Cu4CoPtNi2 (P4/mmm)

Cu4CoPtNi2 was modelled from Fe4CoPtNi2 (P4/mmm; itself made from CoFe by substitution) by replacing Fe by Cu.

VASP relaxed the cell in PBEsol, with PBE PAW potentials (Co, Ni, Cu, Pt), a 500 eV cutoff, Gaussian smearing of 0.1 eV. A copy was also relaxed with the machine-learned potential MACE-MPA-0.

Computing times, on virtual CPUs of a shared Intel Xeon (Granite Rapids) server
Method | k-points | One run
PBEsol (VASP) | 10×10×5 | 3 min on 4 CPUs
MACE-MPA-0 | n/a | under 1 s on 1 CPU
One run is the wall time to compute the 8-atom cell from scratch, at fixed geometry with those k-points, plus any analysis of its bands, orbitals and charges, which differs between methods.

The density of states is a broadened average over interpolated bands, and can be 20% or more from the value at the Fermi level itself. The spins were started parallel, and another order may lie lower.

Formation energy (eV/atom): PBEsol gives 0.053, MACE-MPA-0 gives 0.035
Spin moment per atom (μB): PBEsol gives 0.32
Volume per atom (Å³): PBEsol gives 11.52, MACE-MPA-0 gives 12.13
Bulk modulus (GPa): MACE-MPA-0 gives 164
Density of states at E_F (states/eV per atom): PBEsol gives 1.25

It has no band gap in PBEsol, and the states at the Fermi level are mainly Ni d and Co d.

At 0 K, MACE-MPA-0 finds no imaginary vibration in a supercell of 32 atoms. In PBEsol it is unstable against its elements.

The crystal is tetragonal (P4/mmm). Its primitive cell in fractional coordinates:
a, b, c = 3.583, 3.583, 7.18 Å; α, β, γ = 90°, 90°, 90°
Cu 0.5 0 0.259
Cu 0.5 0 0.741
Cu 0 0.5 0.259
Cu 0 0.5 0.741
Co 0 0 0.5
Ni 0.5 0.5 0.5
Ni 0.5 0.5 0
Pt 0 0 0